Relaxed structures from a DFT study of Hf on In's site in ZnInGaO4 (R3m)

They can include metastable forms and reference structures, such as a clean host or a free molecule. Learned potentials proposed many of the starting structures, and made any amorphous part.

A periodic cell (Ga25HfIn24O100Zn25, charge +1), relaxed in r2SCAN:
175
Lattice="-8.2766 -4.7785 8.5883 0 9.557 8.5883 -8.2766 4.7785 -8.5883" pbc="T T T"
Ga -9.928 3.823 -6.088
Ga -6.621 3.823 -6.087
O -8.274 4.778 -6.08
Ga -8.274 6.687 -6.09
O -9.859 3.861 -4.104
O -6.69 3.862 -4.105
O -8.273 6.608 -4.105
Hf -8.275 4.778 -3.058
In -13.244 1.908 -3.049
In -9.941 1.898 -3.045
In -6.609 1.898 -3.045
In -3.305 1.908 -3.048
In -11.599 4.774 -3.044
In -4.948 4.775 -3.045
In -9.934 7.658 -3.044
In -6.614 7.66 -3.046
In -8.274 10.516 -3.049
O -11.564 2.878 -1.993
O -4.985 2.878 -1.994
O -8.276 2.975 -1.996
O -9.833 5.677 -1.994
O -6.714 5.68 -1.996
O -8.274 8.576 -1.993
Zn -11.589 2.864 -0.013
Zn -8.275 2.867 0.002
Zn -4.961 2.864 -0.013
Zn -9.93 5.733 0.008
Zn -6.62 5.733 0.002
Zn -8.275 8.605 -0.014
O -9.931 1.915 0.547
O -6.619 1.914 0.548
O -11.583 4.776 0.546
O -4.967 4.776 0.548
O -9.928 7.644 0.546
O -6.624 7.643 0.547
O -13.244 1.909 0.553
O -3.306 1.909 0.554
O -8.274 4.777 0.556
O -8.276 10.516 0.553
Ga -11.586 -0.958 2.522
Ga -8.275 -0.956 2.523
Ga -4.963 -0.958 2.522
O -13.251 -0.005 2.527
O -9.933 0.001 2.504
O -6.616 0 2.505
O -3.297 -0.006 2.526
Ga -13.247 1.907 2.524
Ga -9.933 1.91 2.526
Ga -6.617 1.91 2.527
Ga -3.302 1.907 2.525
O -14.905 2.859 2.527
O -11.595 2.86 2.514
O -8.274 2.864 2.506
O -4.954 2.86 2.515
O -1.643 2.859 2.526
Ga -14.898 4.778 2.521
Ga -11.588 4.775 2.526
Ga -8.274 4.777 2.53
Ga -4.962 4.776 2.527
Ga -1.652 4.778 2.522
O -13.24 5.73 2.504
O -9.931 5.734 2.499
O -6.617 5.734 2.505
O -3.308 5.729 2.505
Ga -13.24 7.644 2.523
Ga -9.929 7.648 2.526
Ga -6.621 7.647 2.526
Ga -3.309 7.644 2.523
O -11.582 8.602 2.504
O -8.274 8.611 2.514
O -4.967 8.602 2.504
Ga -11.587 10.513 2.522
Ga -8.275 10.519 2.524
Ga -4.963 10.513 2.522
O -9.928 11.479 2.527
O -6.621 11.479 2.527
O -11.592 -0.957 4.474
O -8.274 -0.954 4.474
O -4.957 -0.957 4.474
O -13.265 1.897 4.492
O -9.935 1.91 4.479
O -6.613 1.91 4.479
O -3.283 1.896 4.493
O -14.899 4.773 4.474
O -11.588 4.774 4.478
O -8.275 4.778 4.477
O -4.961 4.773 4.479
O -1.649 4.771 4.474
O -13.238 7.643 4.474
O -9.928 7.649 4.478
O -6.621 7.649 4.479
O -3.311 7.643 4.474
O -11.583 10.517 4.474
O -8.276 10.539 4.492
O -4.967 10.517 4.474
In -8.274 -2.868 5.539
In -9.929 -0.001 5.548
In -6.62 -0.001 5.548
In -13.239 5.734 5.547
In -3.309 5.734 5.548
In -14.895 8.599 5.539
In -11.586 8.599 5.547
In -4.964 8.599 5.548
In -1.654 8.599 5.539
In -11.582 2.868 5.554
In -8.275 2.866 5.551
In -4.966 2.867 5.554
In -9.93 5.733 5.551
In -6.62 5.733 5.551
In -8.275 8.596 5.554
O -9.935 -1.913 6.601
O -6.613 -1.913 6.601
O -11.598 0.953 6.612
O -8.274 0.952 6.609
O -4.95 0.952 6.612
O -13.249 3.812 6.611
O -9.931 3.822 6.61
O -6.618 3.821 6.61
O -3.3 3.811 6.612
O -14.898 6.684 6.601
O -11.587 6.69 6.608
O -8.275 6.69 6.61
O -4.961 6.689 6.609
O -1.65 6.684 6.601
O -13.238 9.56 6.601
O -9.926 9.568 6.612
O -6.625 9.568 6.612
O -3.31 9.56 6.602
Zn -9.931 -1.912 8.568
Zn -6.619 -1.912 8.567
Zn -11.581 0.956 8.584
Zn -8.275 0.955 8.578
Zn -4.97 0.957 8.583
Zn -13.238 3.826 8.583
Zn -9.929 3.824 8.579
Zn -6.622 3.824 8.579
Zn -3.313 3.826 8.583
Zn -14.898 6.69 8.568
Zn -11.587 6.69 8.578
Zn -8.275 6.687 8.58
Zn -4.964 6.69 8.578
Zn -1.653 6.689 8.568
Zn -13.242 9.557 8.568
Zn -9.932 9.552 8.583
Zn -6.618 9.552 8.584
Zn -3.309 9.557 8.568
O -8.275 -2.87 9.131
O -9.929 -0.008 9.144
O -6.62 -0.008 9.144
O -11.587 2.867 9.142
O -8.275 2.864 9.142
O -4.964 2.866 9.142
O -13.248 5.739 9.144
O -9.933 5.735 9.142
O -6.618 5.735 9.142
O -3.303 5.738 9.144
O -14.899 8.602 9.133
O -11.594 8.604 9.144
O -8.275 8.601 9.142
O -4.957 8.604 9.144
O -1.652 8.602 9.132
O -8.274 0.953 11.094
Ga -8.275 2.867 11.109
O -9.931 3.821 11.093
O -6.618 3.821 11.093
Ga -9.93 5.733 11.109
Ga -6.621 5.733 11.109
O -11.587 6.69 11.094
O -8.275 6.69 11.093
O -4.962 6.689 11.095
O -8.274 2.865 13.059
O -9.931 5.733 13.059
O -6.619 5.733 13.059
O -8.274 4.777 15.185
Zn -8.275 4.778 17.146

A periodic cell (Ga9HfIn8O36Zn9, charge +1), relaxed in HSE06:
63
Lattice="-4.966 -8.6013 0 4.966 -8.6013 0 -1.6553 -4.7785 8.5883" pbc="T T T"
Zn -1.658 -8.6 0
Zn 1.652 -2.867 0
O 0.014 -15.314 0.542
O -1.643 -12.418 0.535
O 0 -9.574 0.534
O 3.337 -9.56 0.541
O -1.668 -6.679 0.543
O -0.016 -3.819 0.543
O 1.656 -12.426 0.558
O -3.341 -9.541 0.565
O 1.65 -6.688 0.554
Ga 0.005 -15.274 2.483
O -1.647 -14.337 2.492
O 1.654 -14.338 2.527
Ga -1.647 -12.424 2.512
Ga 1.655 -12.424 2.517
O -3.305 -11.473 2.494
O 0.002 -11.47 2.522
O 3.312 -11.467 2.526
Ga -3.294 -9.567 2.495
Ga 0.004 -9.565 2.512
Ga 3.298 -9.571 2.483
O -1.649 -8.604 2.494
O 1.66 -8.609 2.492
Ga -1.658 -6.69 2.514
Ga 1.659 -6.692 2.52
O 0 -5.734 2.532
Ga -0.002 -3.821 2.514
O -0.001 -17.203 2.697
O -1.657 -18.151 4.469
O -3.289 -15.305 4.485
O -0.008 -15.294 4.469
O -4.958 -12.403 4.485
O -1.66 -12.431 4.474
O 1.655 -12.424 4.473
O -3.31 -9.558 4.47
O 0.003 -9.551 4.474
O -1.67 -6.709 4.485
Hf -0.002 -17.202 5.336
In 1.659 -14.321 5.532
In -0.001 -11.469 5.524
In 3.3 -11.479 5.532
In 0.003 -5.736 5.511
In -1.665 -14.318 5.56
In -3.299 -11.486 5.555
In -1.634 -8.602 5.555
In 1.635 -8.602 5.56
O -1.555 -16.305 6.536
O -4.967 -10.392 6.536
O -3.415 -7.704 6.535
O -3.324 -13.386 6.606
O 0.003 -13.387 6.589
O -1.663 -10.508 6.587
O 1.664 -10.511 6.589
O -0.002 -7.631 6.606
O -1.652 -4.78 6.572
Zn -1.64 -16.257 8.538
Zn -4.963 -10.494 8.535
Zn -3.326 -7.66 8.535
Zn -1.655 -4.78 8.523
Zn -0.004 -13.377 8.573
Zn -1.658 -10.512 8.572
Zn 1.649 -10.513 8.573

A periodic cell (Ga9HfIn8O36Zn9, net moment 1 μB), relaxed in HSE06:
63
Lattice="-4.966 -8.6013 0 4.966 -8.6013 0 -1.6553 -4.7785 8.5883" pbc="T T T"
Zn -1.656 -8.606 0.003
Zn 1.655 -2.872 0.002
O 0.021 -15.322 0.54
O -1.638 -12.423 0.533
O 0.004 -9.581 0.533
O 3.342 -9.568 0.54
O -1.668 -6.684 0.543
O -0.015 -3.824 0.542
O 1.66 -12.434 0.559
O -3.339 -9.546 0.565
O 1.652 -6.695 0.553
Ga 0.007 -15.279 2.484
O -1.645 -14.342 2.484
O 1.654 -14.343 2.533
Ga -1.645 -12.43 2.514
Ga 1.656 -12.43 2.519
O -3.303 -11.477 2.489
O 0.004 -11.475 2.519
O 3.312 -11.471 2.527
Ga -3.291 -9.573 2.497
Ga 0.006 -9.571 2.514
Ga 3.299 -9.576 2.485
O -1.648 -8.61 2.488
O 1.662 -8.614 2.487
Ga -1.658 -6.695 2.516
Ga 1.661 -6.698 2.523
O 0.001 -5.739 2.532
Ga -0.001 -3.825 2.516
O 0.001 -17.208 2.704
O -1.657 -18.155 4.472
O -3.284 -15.311 4.487
O -0.01 -15.299 4.472
O -4.954 -12.406 4.486
O -1.658 -12.438 4.476
O 1.657 -12.429 4.475
O -3.304 -9.565 4.471
O 0.006 -9.555 4.476
O -1.668 -6.718 4.486
Hf 0.002 -17.208 5.329
In 1.662 -14.329 5.536
In 0.003 -11.474 5.531
In 3.304 -11.484 5.538
In 0.005 -5.742 5.513
In -1.662 -14.325 5.572
In -3.297 -11.492 5.562
In -1.632 -8.608 5.564
In 1.639 -8.608 5.57
O -1.543 -16.317 6.538
O -4.964 -10.39 6.535
O -3.42 -7.715 6.535
O -3.322 -13.392 6.612
O 0.009 -13.395 6.593
O -1.66 -10.515 6.591
O 1.669 -10.518 6.594
O 0.002 -7.636 6.612
O -1.648 -4.787 6.573
Zn -1.636 -16.265 8.536
Zn -4.96 -10.499 8.527
Zn -3.325 -7.666 8.531
Zn -1.651 -4.787 8.521
Zn 0 -13.383 8.574
Zn -1.656 -10.519 8.573
Zn 1.653 -10.52 8.576

A periodic cell (Ga9HfIn8O36Zn9, charge +1), relaxed in DD-RSH-CAM:
63
Lattice="-4.966 -8.6013 0 4.966 -8.6013 0 -1.6553 -4.7785 8.5883" pbc="T T T"
O 0.004 -15.301 0.543
O 3.32 -9.558 0.544
O -1.654 -12.426 0.551
O 1.657 -12.426 0.564
O -3.325 -9.55 0.556
O 0.001 -9.56 0.551
O -1.66 -6.686 0.561
O 1.653 -6.69 0.56
O -0.007 -3.823 0.562
Ga 0.001 -15.289 2.483
O -1.646 -14.339 2.508
O 1.65 -14.34 2.511
Ga -1.651 -12.425 2.513
Ga 1.654 -12.424 2.52
O -3.306 -11.465 2.508
O 0.002 -11.47 2.496
O 3.311 -11.462 2.512
Ga -3.307 -9.56 2.491
Ga 0.003 -9.562 2.513
Ga 3.309 -9.56 2.483
O -1.656 -8.607 2.507
O 1.663 -8.609 2.508
Ga -1.656 -6.692 2.524
Ga 1.659 -6.693 2.522
O 0.002 -5.736 2.526
Ga 0.001 -3.822 2.524
O -0.001 -17.203 2.566
O -1.616 -18.135 4.475
O -3.294 -15.301 4.484
O -0.001 -15.337 4.475
O -4.963 -12.407 4.486
O -1.654 -12.426 4.468
O 1.656 -12.426 4.467
O 0.001 -9.558 4.468
O -3.348 -9.537 4.476
O -1.669 -6.702 4.485
Hf 0 -17.201 5.444
In -1.664 -14.321 5.532
In 1.659 -14.324 5.521
In -3.299 -11.484 5.531
In -0.001 -11.469 5.519
In 3.301 -11.478 5.521
In -1.637 -8.603 5.531
In 1.638 -8.601 5.532
In 0.003 -5.737 5.519
O -1.57 -16.296 6.551
O -3.316 -13.38 6.585
O 0 -13.39 6.564
O -1.666 -10.506 6.569
O 1.664 -10.506 6.564
O -4.964 -10.411 6.551
O -3.398 -7.698 6.552
O -0.003 -7.641 6.585
O -1.656 -4.778 6.566
Zn -1.655 -4.78 8.539
Zn -1.65 -16.251 8.582
Zn -3.311 -13.376 8.583
Zn -0.005 -13.376 8.565
Zn -4.961 -10.504 8.576
Zn -1.658 -10.512 8.572
Zn 1.649 -10.511 8.565
Zn -3.317 -7.656 8.577
Zn -0.004 -7.649 8.583

A periodic cell (Ga9HfIn8O36Zn9, net moment 1 μB), relaxed in DD-RSH-CAM:
63
Lattice="-4.966 -8.6013 0 4.966 -8.6013 0 -1.6553 -4.7785 8.5883" pbc="T T T"
Zn -1.656 -8.606 0.005
Zn 1.655 -2.872 0.005
O -1.639 -12.424 0.544
O 0.004 -9.58 0.544
O 0.02 -15.322 0.554
O 1.66 -12.434 0.569
O 3.342 -9.566 0.554
O -3.339 -9.547 0.575
O -1.666 -6.684 0.554
O 1.652 -6.695 0.563
O -0.014 -3.825 0.554
Ga 0.006 -15.279 2.49
O -1.644 -14.342 2.486
O 1.653 -14.343 2.533
Ga -1.645 -12.43 2.516
Ga 1.656 -12.43 2.522
O -3.304 -11.476 2.49
O 0.003 -11.475 2.518
O 3.311 -11.47 2.527
Ga -3.292 -9.572 2.5
Ga 0.005 -9.57 2.516
Ga 3.299 -9.576 2.49
O -1.649 -8.611 2.489
O 1.662 -8.615 2.489
Ga -1.657 -6.695 2.52
Ga 1.661 -6.698 2.524
O 0.001 -5.739 2.529
Ga 0 -3.826 2.519
O 0.001 -17.208 2.695
O -1.653 -18.154 4.472
O -3.287 -15.31 4.484
O -0.008 -15.303 4.472
O -4.955 -12.409 4.484
O -1.657 -12.437 4.473
O 1.655 -12.428 4.474
O -3.309 -9.563 4.469
O 0.006 -9.557 4.473
O -1.666 -6.716 4.484
Hf 0.003 -17.209 5.341
In 1.663 -14.328 5.528
In 0.002 -11.474 5.527
In 3.304 -11.485 5.53
In 0.005 -5.742 5.512
In -1.662 -14.325 5.561
In -3.297 -11.493 5.552
In -1.631 -8.608 5.554
In 1.638 -8.609 5.56
O -1.551 -16.312 6.53
O -4.963 -10.4 6.528
O -3.412 -7.711 6.528
O -3.319 -13.39 6.599
O 0.008 -13.396 6.58
O -1.661 -10.514 6.578
O 1.669 -10.518 6.582
O 0.002 -7.64 6.599
O -1.65 -4.786 6.563
Zn -1.637 -16.264 8.544
Zn -4.96 -10.5 8.537
Zn -3.324 -7.666 8.541
Zn -1.65 -4.787 8.522
Zn 0.001 -13.383 8.576
Zn -1.655 -10.519 8.574
Zn 1.653 -10.52 8.578
